Relaxed structures: GeO2

In GeO2, one Ge atom in 9 was replaced by P, Ni or Zn. All runs used one cell of 27 atoms, in which the atoms and the lattice relaxed.

P substituting for Ge in GeO2 (P3121), 1 in 9, relaxed in r2SCAN:
27
Lattice="2.5305 4.3001 -5.6648 2.5299 -4.2666 -5.6393 -5.0594 0.0164 -5.6515" pbc="T T T"
Ge -1.169 1.955 -13.161
O 0.506 1.788 -12.675
O 0.507 -1.584 -11.91
O -1.991 2.627 -11.768
Ge -1.121 -1.948 -11.351
O -1.8 -0.449 -10.782
O 3.27 -0.312 -10.829
O -1.094 -3.086 -9.902
O 1.208 1.337 -9.882
Ge -2.807 0.013 -9.418
Ge 2.278 0.027 -9.415
O -1.108 3.152 -8.988
O 1.25 -1.311 -8.948
O 0.638 -3.848 -8.177
O -1.741 0.466 -8.09
O 3.293 0.371 -8.02
Ge -1.078 1.989 -7.576
Ge 1.366 -2.313 -7.518
O 0.567 1.735 -7.054
O 2.97 -2.754 -6.947
O 0.47 -1.626 -6.164
Ge -1.161 -1.93 -5.613
Ge 1.397 2.395 -5.648
O -1.823 -0.372 -4.959
O 1.24 1.343 -4.251
P -2.736 0.024 -3.771
O 1.213 -1.309 -3.244

P substituting for Ge in GeO2 (P3121), 1 in 9, relaxed in PBEsol:
27
Lattice="2.5321 4.305 -5.6786 2.5308 -4.2723 -5.654 -5.0638 0.0153 -5.6667" pbc="T T T"
Ge -1.173 1.955 -13.196
O 0.517 1.785 -12.723
O 0.516 -1.574 -11.93
O -1.984 2.637 -11.789
Ge -1.124 -1.946 -11.383
O 3.269 -0.302 -10.871
O -1.801 -0.43 -10.823
O -1.105 -3.084 -9.919
O 1.193 1.341 -9.896
Ge -2.811 0.012 -9.441
Ge 2.28 0.027 -9.44
O 1.237 -1.317 -8.983
O -1.118 3.151 -9.02
O 0.638 -3.863 -8.19
O -1.744 0.448 -8.095
O 3.297 0.355 -8.03
Ge -1.079 1.987 -7.593
Ge 1.366 -2.313 -7.538
O 0.578 1.719 -7.08
O 2.981 -2.767 -6.975
O 0.481 -1.621 -6.166
Ge 1.396 2.395 -5.661
Ge -1.163 -1.937 -5.628
O -1.823 -0.361 -4.981
O 1.23 1.355 -4.244
P -2.739 0.024 -3.782
O 1.201 -1.322 -3.268

P substituting for Ge in GeO2 (P3121), 1 in 9, relaxed in r2SCAN+rVV10:
27
Lattice="2.4997 4.2457 -5.6368 2.4989 -4.2139 -5.6125 -4.9956 0.0154 -5.6233" pbc="T T T"
Ge -1.14 1.901 -13.099
O 0.54 1.738 -12.634
O 0.537 -1.551 -11.832
O -1.924 2.604 -11.699
Ge -1.097 -1.907 -11.293
O 3.23 -0.269 -10.8
O -1.776 -0.401 -10.742
O -1.118 -3.025 -9.83
O 1.164 1.34 -9.821
Ge -2.789 0.01 -9.367
Ge 2.233 0.024 -9.377
O -1.123 3.09 -8.959
O 1.199 -1.315 -8.929
O 0.621 -3.828 -8.12
O 3.252 0.314 -7.971
O -1.727 0.417 -8.02
Ge 1.354 -2.289 -7.483
Ge -1.05 1.944 -7.537
O 0.599 1.692 -7.031
O 2.96 -2.735 -6.925
O 0.494 -1.57 -6.122
Ge -1.139 -1.889 -5.588
Ge 1.397 2.381 -5.619
O -1.813 -0.332 -4.952
O 1.205 1.357 -4.204
P -2.725 0.026 -3.75
O 1.172 -1.327 -3.251

P substituting for Ge in GeO2 (P3121), 1 in 9, relaxed in HSE06:
27
Lattice="2.5701 4.3662 -5.6939 2.5719 -4.3263 -5.6628 -5.1479 0.0216 -5.6809" pbc="T T T"
Ge -1.212 2.031 -13.225
O 0.442 1.852 -12.692
O 0.468 -1.608 -11.997
O -2.098 2.66 -11.859
Ge -1.149 -1.994 -11.407
O -1.827 -0.507 -10.802
O 3.327 -0.371 -10.841
O -1.063 -3.167 -9.978
O 1.277 1.333 -9.955
Ge -2.828 0.027 -9.471
Ge 2.335 0.032 -9.453
O 1.316 -1.294 -8.951
O -1.084 3.224 -9.011
O 0.657 -3.866 -8.241
O -1.765 0.545 -8.173
O 3.346 0.456 -8.086
Ge 1.382 -2.338 -7.551
Ge -1.117 2.053 -7.614
O 0.513 1.789 -7.065
O 2.979 -2.766 -6.955
O 0.42 -1.691 -6.224
Ge 1.395 2.409 -5.681
Ge -1.194 -1.976 -5.637
O -1.84 -0.427 -4.955
O 1.294 1.32 -4.317
P -2.755 0.018 -3.791
O 1.278 -1.272 -3.219

Ni substituting for Ge in GeO2 (P3121), 1 in 9, spin-polarized, relaxed in r2SCAN:
27
Lattice="2.497 4.3003 -5.6596 2.4963 -4.3438 -5.6932 -4.994 -0.0223 -5.6767" pbc="T T T"
Ge -1.124 1.89 -13.241
O 0.52 1.655 -12.715
O 0.519 -1.742 -11.877
O -1.986 2.559 -11.876
Ge -1.129 -1.967 -11.356
O -1.74 -0.411 -10.85
O 3.258 -0.44 -10.846
O 1.236 1.28 -9.962
O -1.296 -2.984 -9.928
Ge -2.738 -0.034 -9.46
Ge 2.263 -0.037 -9.463
O 1.236 -1.354 -8.96
O -1.305 2.917 -8.986
O -1.749 0.349 -8.065
O 3.262 0.362 -8.083
O 0.752 -3.976 -8.045
Ge 1.382 -2.413 -7.575
Ge -1.14 1.904 -7.553
O 3.035 -2.628 -7.058
O 0.508 1.676 -7.039
O 0.534 -1.741 -6.2
Ge -1.12 -1.965 -5.691
Ge 1.366 2.353 -5.672
O -1.753 -0.403 -5.22
O 1.218 1.294 -4.286
Ni -2.747 -0.017 -3.783
O 1.226 -1.326 -3.288

Ni substituting for Ge in GeO2 (P3121), 1 in 9, spin-polarized, relaxed in PBEsol:
27
Lattice="2.5003 4.2986 -5.6724 2.4992 -4.3489 -5.7115 -5.0001 -0.0262 -5.6921" pbc="T T T"
Ge -1.126 1.881 -13.276
O 0.531 1.641 -12.759
O 0.526 -1.737 -11.902
O -1.978 2.56 -11.898
Ge -1.134 -1.978 -11.387
O -1.743 -0.404 -10.892
O 3.264 -0.43 -10.891
O 1.229 1.282 -9.974
O -1.298 -2.982 -9.938
Ge -2.74 -0.04 -9.485
Ge 2.27 -0.043 -9.49
O 1.228 -1.366 -8.999
O -1.305 2.9 -9.028
O 0.748 -3.994 -8.064
O -1.752 0.328 -8.072
O 3.272 0.339 -8.094
Ge 1.381 -2.419 -7.597
Ge -1.145 1.902 -7.572
O 3.047 -2.646 -7.088
O 0.515 1.66 -7.065
O 0.545 -1.735 -6.207
Ge -1.123 -1.966 -5.707
Ge 1.365 2.35 -5.688
O -1.758 -0.392 -5.238
O 1.209 1.302 -4.281
Ni -2.75 -0.02 -3.793
O 1.215 -1.336 -3.312

Ni substituting for Ge in GeO2 (P3121), 1 in 9, spin-polarized, relaxed in r2SCAN+rVV10:
27
Lattice="2.4613 4.2412 -5.6328 2.4606 -4.2879 -5.6691 -4.9225 -0.0239 -5.6511" pbc="T T T"
Ge -1.098 1.843 -13.18
O 0.553 1.614 -12.674
O 0.551 -1.705 -11.809
O -1.917 2.539 -11.802
Ge -1.103 -1.931 -11.307
O -1.718 -0.371 -10.818
O 3.207 -0.396 -10.812
O -1.313 -2.927 -9.869
O 1.181 1.285 -9.897
Ge -2.719 -0.037 -9.419
Ge 2.207 -0.04 -9.419
O -1.322 2.855 -8.962
O 1.18 -1.364 -8.936
O 0.739 -3.971 -7.993
O -1.724 0.302 -8.016
O 3.211 0.313 -8.028
Ge 1.37 -2.404 -7.541
Ge -1.112 1.861 -7.521
O 3.03 -2.616 -7.045
O 0.541 1.635 -7.027
O 0.566 -1.704 -6.152
Ge -1.094 -1.92 -5.664
Ge 1.356 2.339 -5.646
O -1.728 -0.353 -5.212
O 1.163 1.297 -4.251
Ni -2.726 -0.018 -3.766
O 1.171 -1.331 -3.289

Ni substituting for Ge in GeO2 (P3121), 1 in 9, spin-polarized, relaxed in HSE06:
27
Lattice="2.5375 4.3756 -5.6835 2.5377 -4.4153 -5.7134 -5.0762 -0.0197 -5.6989" pbc="T T T"
Ge -1.154 1.95 -13.293
O 0.476 1.709 -12.739
O 0.473 -1.792 -11.951
O -2.071 2.579 -11.951
Ge -1.162 -2.016 -11.403
O -1.758 -0.475 -10.857
O 3.321 -0.505 -10.856
O -1.276 -3.087 -10.011
O 1.305 1.266 -10.036
Ge -2.757 -0.03 -9.495
Ge 2.328 -0.034 -9.501
O 1.303 -1.333 -8.965
O -1.282 3.027 -8.976
O 0.764 -3.97 -8.106
O -1.769 0.421 -8.129
O 3.323 0.431 -8.145
Ge 1.388 -2.423 -7.604
Ge -1.169 1.959 -7.579
O 3.026 -2.646 -7.053
O 0.464 1.732 -7.037
O 0.487 -1.781 -6.255
Ge -1.15 -2.021 -5.714
Ge 1.377 2.371 -5.694
O -1.784 -0.477 -5.208
O 1.288 1.282 -4.332
Ni -2.766 -0.014 -3.798
O 1.298 -1.313 -3.268

Zn substituting for Ge in GeO2 (P3121), 1 in 9, spin-polarized, relaxed in r2SCAN:
27
Lattice="2.5064 4.4163 -5.6368 2.4913 -4.3694 -5.6071 -5.01 0.0107 -5.6272" pbc="T T T"
Ge -1.122 2.034 -13.164
O 0.51 1.765 -12.616
O -2.002 2.693 -11.807
O 0.527 -1.695 -11.728
Ge -1.143 -1.832 -11.239
O 3.25 -0.415 -10.777
O -1.754 -0.262 -10.762
O 1.256 1.368 -9.885
O -1.34 -2.821 -9.821
Ge 2.271 0.039 -9.398
Ge -2.744 0.036 -9.345
O 1.224 -1.25 -8.87
O -1.269 2.837 -8.915
O 3.31 0.462 -8.057
O 0.8 -3.941 -8.002
O -1.804 0.337 -7.891
Ge 1.385 -2.356 -7.527
Ge -1.133 1.898 -7.457
O 3.041 -2.521 -6.999
O 0.515 1.66 -6.945
O 0.52 -1.743 -6.133
Ge -1.131 -1.973 -5.62
Ge 1.389 2.389 -5.616
O -1.75 -0.394 -5.152
O 1.261 1.374 -4.194
Zn -2.979 0.006 -3.736
O 1.241 -1.318 -3.276

Zn substituting for Ge in GeO2 (P3121), 1 in 9, spin-polarized, relaxed in PBEsol:
27
Lattice="2.4917 4.3961 -5.6662 2.477 -4.3848 -5.6638 -4.9954 -0.0068 -5.6767" pbc="T T T"
Ge -1.13 1.983 -13.264
O 0.521 1.701 -12.743
O -1.975 2.65 -11.872
O 0.527 -1.73 -11.813
Ge -1.159 -1.882 -11.337
O 3.231 -0.428 -10.857
O -1.752 -0.293 -10.857
O 1.207 1.341 -9.958
O -1.37 -2.903 -9.934
Ge 2.24 0.012 -9.468
Ge -2.738 0.008 -9.425
O 1.18 -1.289 -8.952
O -1.282 2.86 -8.952
O 3.267 0.422 -8.1
O 0.769 -3.976 -8.014
O -1.774 0.307 -7.974
Ge 1.359 -2.381 -7.581
Ge -1.131 1.884 -7.511
O 3.041 -2.539 -7.085
O 0.529 1.64 -7
O 0.53 -1.748 -6.16
Ge -1.148 -1.987 -5.687
Ge 1.38 2.381 -5.648
O -1.779 -0.402 -5.267
O 1.235 1.367 -4.212
Zn -2.862 -0.003 -3.777
O 1.212 -1.324 -3.303

Zn substituting for Ge in GeO2 (P3121), 1 in 9, spin-polarized, relaxed in r2SCAN+rVV10:
27
Lattice="2.4778 4.3518 -5.6114 2.4642 -4.2807 -5.5616 -4.9459 0.0242 -5.588" pbc="T T T"
Ge -1.086 2.018 -13.076
O 0.549 1.745 -12.542
O -1.932 2.715 -11.713
O 0.562 -1.611 -11.634
Ge -1.115 -1.756 -11.172
O 3.206 -0.334 -10.724
O -1.736 -0.184 -10.714
O 1.214 1.402 -9.792
O -1.352 -2.712 -9.736
Ge -2.726 0.058 -9.285
Ge 2.222 0.059 -9.33
O -1.291 2.773 -8.885
O 1.177 -1.242 -8.827
O 3.27 0.428 -7.979
O 0.793 -3.93 -7.939
O -1.779 0.303 -7.821
Ge 1.38 -2.341 -7.482
Ge -1.102 1.869 -7.412
O 3.044 -2.499 -6.974
O 0.554 1.631 -6.928
O 0.562 -1.693 -6.073
Ge -1.093 -1.898 -5.566
Ge 1.39 2.382 -5.586
O -1.711 -0.309 -5.121
O 1.209 1.385 -4.156
Zn -2.991 0.009 -3.718
O 1.193 -1.312 -3.27

Zn substituting for Ge in GeO2 (P3121), 1 in 9, spin-polarized, relaxed in HSE06:
27
Lattice="2.6206 4.6524 -5.7185 2.5598 -4.5371 -5.6567 -4.9731 0.0057 -5.5951" pbc="T T T"
Ge -0.989 2.243 -13.274
O 0.662 2.026 -12.752
O -1.886 2.758 -11.871
O 0.676 -1.846 -11.712
Ge -0.976 -1.954 -11.179
O 3.462 -0.522 -10.826
O -1.615 -0.388 -10.711
O 1.51 1.396 -10.093
O -1.201 -2.959 -9.802
Ge 2.502 0.084 -9.512
Zn -0.544 4.561 -9.383
Ge -2.631 0.033 -9.349
O 1.405 -1.091 -8.851
O -1.323 2.997 -8.889
O 0.907 -3.796 -8.264
O 3.517 0.658 -8.224
O -1.74 0.437 -7.899
Ge 1.542 -2.272 -7.592
Ge -1.116 2.041 -7.501
O 3.149 -2.552 -7.023
O 0.567 1.848 -7.034
O 0.616 -1.819 -6.187
Ge -1.004 -2.142 -5.688
Ge 1.475 2.44 -5.673
O -1.665 -0.568 -5.106
O 1.33 1.325 -4.343
O 1.243 -1.25 -3.252
